Computed properties of TaNb7P8 (P2/m)

TaNb7P8 was modelled from TaNb7N8 (P2/m; itself made from NbN by substitution) by replacing N by P.

We optimised the atoms and lattice with plane-wave PBEsol in VASP, keeping the symmetry. For comparison we relaxed it with the machine-learned potential MACE-MPA-0.

Computing times, on virtual CPUs of a shared server
Method | k-points | One run
PBEsol (VASP) | 5×9×3 | 2.9 min on 8 CPUs
LAK (VASP) | 5×9×3 | 4.6 min on 16 CPUs
MACE-MPA-0 | n/a | under 1 s on 1 CPU
One run is the wall time to compute the 16-atom cell from scratch, at fixed geometry with those k-points, plus any analysis of its bands, orbitals and charges, which differs between methods.

A machine-learned potential finds that this structure, once disturbed, distorts and gains at least 169 meV per atom. The density of states is a broadened average over interpolated bands, and can be 20% or more from the value at the Fermi level itself. The formation energy's elemental references include orthorhombic P.

Property | Method and value
Formation energy (eV/atom) | PBEsol gives −0.673, MACE-MPA-0 gives −0.608
Volume per atom (Å³) | PBEsol gives 15.89, MACE-MPA-0 gives 16.33
Bulk modulus (GPa) | MACE-MPA-0 gives 117
Density of states within 0.4 eV of E_F (states/eV per atom) | PBEsol gives 0.71

It has no band gap in PBEsol, and the states at the Fermi level are mainly Nb d.

At 0 K, MACE-MPA-0 finds it unstable, with imaginary vibration at the zone centre (down to 108i cm⁻¹).

Monoclinic, P2/m (No. 10), with a = 6.180 Å, b = 3.551 Å, c = 11.737 Å, β = 99.2°
P 2m (0.137, 0, 0.3804), 2n (0.615, 1/2, 0.3671), 2m (0.386, 0, 0.1318), 2n (0.863, 1/2, 0.1195)
Nb 1g (1/2, 0, 1/2), 2n (0.216, 1/2, 0.2442), 1a (0, 0, 0), 1f (0, 1/2, 1/2), 2m (0.215, 0, 0.7436)
Ta 1e (1/2, 1/2, 0)